Relaxed structures: Mg3ZnS3O

One point defect at a time was put into Mg3ZnS3O: Mg vacancy (next to 2 O); Zn vacancy; Mg-on-Zn antisite. The perfect cell has 32 atoms. Its lattice was held, and the atoms relaxed.

Mg3ZnS3O (Amm2), relaxed in r2SCAN (VASP):
{"group": "Amm2", "cell": {"a": 3.67, "b": 8.949, "c": 8.096}, "sites": [["Mg", "2b", 0.5, 0, 0.4691], ["Mg", "4d", 0, 0.2053, 0.245], ["O", "2a", 0, 0, 0.3373], ["S", "2a", 0, 0, 0.7292], ["S", "4e", 0.5, 0.2224, 0.0359], ["Zn", "2b", 0.5, 0, 0.9025]]}

A neutral Mg vacancy (next to 2 O) in Mg3ZnS3O (Amm2), 32-atom cell, spin-polarized, relaxed in r2SCAN (VASP):
{"group": "Imm2", "cell": {"a": 8.949, "b": 14.681, "c": 8.096}, "sites": [["Mg", "2a", 0, 0, 0.4675], ["Mg", "4d", 0, 0.235, 0.4631], ["Mg", "8e", 0.198, 0.3773, 0.2685], ["Mg", "8e", 0.2045, 0.1228, 0.2322], ["O", "4d", 0, 0.1162, 0.329], ["O", "4d", 0, 0.342, 0.3236], ["S", "4c", 0.2213, 0.5, 0.0417], ["S", "4c", 0.2331, 0, 0.0185], ["S", "4d", 0, 0.1262, 0.7352], ["S", "4d", 0, 0.3749, 0.7304], ["S", "8e", 0.2244, 0.2534, 0.0367], ["Zn", "2a", 0, 0, 0.9138], ["Zn", "2b", 0, 0.5, 0.9022], ["Zn", "4d", 0, 0.254, 0.9089]]}

A neutral Mg vacancy (next to 2 O) in Mg3ZnS3O (Amm2), 32-atom cell, spin-polarized, relaxed in PBEsol (VASP):
{"group": "Imm2", "cell": {"a": 9.045, "b": 14.537, "c": 7.915}, "sites": [["Mg", "2a", 0, 0, 0.5302], ["Mg", "4d", 0, 0.2376, 0.5359], ["Mg", "8e", 0.1998, 0.3778, 0.7289], ["Mg", "8e", 0.2077, 0.1234, 0.7545], ["O", "4d", 0, 0.1175, 0.6703], ["O", "4d", 0, 0.3445, 0.6822], ["S", "4c", 0.2215, 0.5, 0.9695], ["S", "4c", 0.2339, 0, 0.9797], ["S", "4d", 0, 0.1242, 0.2659], ["S", "4d", 0, 0.3731, 0.2801], ["S", "8e", 0.2252, 0.2532, 0.968], ["Zn", "2a", 0, 0, 0.0758], ["Zn", "2b", 0, 0.5, 0.1063], ["Zn", "4d", 0, 0.2538, 0.0906]]}

A neutral Zn vacancy in Mg3ZnS3O (Amm2), 32-atom cell, spin-polarized, relaxed in r2SCAN (VASP):
{"group": "Imm2", "cell": {"a": 8.949, "b": 14.681, "c": 8.096}, "sites": [["Mg", "2a", 0, 0, 0.4727], ["Mg", "2b", 0, 0.5, 0.4762], ["Mg", "4d", 0, 0.2488, 0.4582], ["Mg", "8e", 0.2009, 0.3805, 0.2313], ["Mg", "8e", 0.2088, 0.1186, 0.2552], ["O", "4d", 0, 0.1249, 0.3375], ["O", "4d", 0, 0.377, 0.3379], ["S", "4c", 0.2205, 0.5, 0.0071], ["S", "4c", 0.2243, 0, 0.0294], ["S", "4d", 0, 0.1259, 0.7299], ["S", "4d", 0, 0.3787, 0.7477], ["S", "8e", 0.2242, 0.2469, 0.0459], ["Zn", "2a", 0, 0, 0.9019], ["Zn", "4d", 0, 0.2482, 0.9098]]}

A neutral Zn vacancy in Mg3ZnS3O (Amm2), 32-atom cell, spin-polarized, relaxed in PBEsol (VASP) (doubtful):
{"group": "Imm2", "cell": {"a": 9.045, "b": 14.537, "c": 7.915}, "sites": [["Mg", "2a", 0, 0, 0.5215], ["Mg", "2b", 0, 0.5, 0.532], ["Mg", "4d", 0, 0.2474, 0.5351], ["Mg", "8e", 0.2029, 0.1193, 0.7607], ["Mg", "8e", 0.2117, 0.3784, 0.7364], ["O", "4d", 0, 0.1222, 0.6647], ["O", "4d", 0, 0.3731, 0.6641], ["S", "4c", 0.223, 0, 0.993], ["S", "4c", 0.2248, 0.5, 0.974], ["S", "4d", 0, 0.1218, 0.2624], ["S", "4d", 0, 0.3741, 0.2725], ["S", "8e", 0.2243, 0.252, 0.9627], ["Zn", "2b", 0, 0.5, 0.0945], ["Zn", "4d", 0, 0.2489, 0.0928]]}

A neutral Mg-on-Zn antisite in Mg3ZnS3O (Amm2), 32-atom cell, relaxed in r2SCAN (VASP):
{"group": "Imm2", "cell": {"a": 8.949, "b": 14.681, "c": 8.096}, "sites": [["Mg", "2a", 0, 0, 0.4667], ["Mg", "2a", 0, 0, 0.9011], ["Mg", "2b", 0, 0.5, 0.469], ["Mg", "4d", 0, 0.2493, 0.4704], ["Mg", "8e", 0.2046, 0.3742, 0.2454], ["Mg", "8e", 0.207, 0.1251, 0.2466], ["O", "4d", 0, 0.1242, 0.335], ["O", "4d", 0, 0.3741, 0.3376], ["S", "4c", 0.2226, 0.5, 0.0364], ["S", "4c", 0.2292, 0, 0.0366], ["S", "4d", 0, 0.1281, 0.7239], ["S", "4d", 0, 0.3746, 0.7313], ["S", "8e", 0.2224, 0.2495, 0.0357], ["Zn", "2b", 0, 0.5, 0.9026], ["Zn", "4d", 0, 0.2503, 0.9038]]}

A neutral Mg-on-Zn antisite in Mg3ZnS3O (Amm2), 32-atom cell, relaxed in PBEsol (VASP):
{"group": "Imm2", "cell": {"a": 9.045, "b": 14.537, "c": 7.915}, "sites": [["Mg", "2a", 0, 0, 0.5338], ["Mg", "2b", 0, 0.5, 0.0927], ["Mg", "2b", 0, 0.5, 0.5348], ["Mg", "4d", 0, 0.2505, 0.5325], ["Mg", "8e", 0.2084, 0.1256, 0.7465], ["Mg", "8e", 0.211, 0.3748, 0.7443], ["O", "4d", 0, 0.1259, 0.6667], ["O", "4d", 0, 0.3758, 0.6694], ["S", "4c", 0.224, 0, 0.9691], ["S", "4c", 0.2328, 0.5, 0.9678], ["S", "4d", 0, 0.1259, 0.2729], ["S", "4d", 0, 0.3724, 0.2796], ["S", "8e", 0.224, 0.2505, 0.9687], ["Zn", "2a", 0, 0, 0.0968], ["Zn", "4d", 0, 0.2499, 0.0939]]}
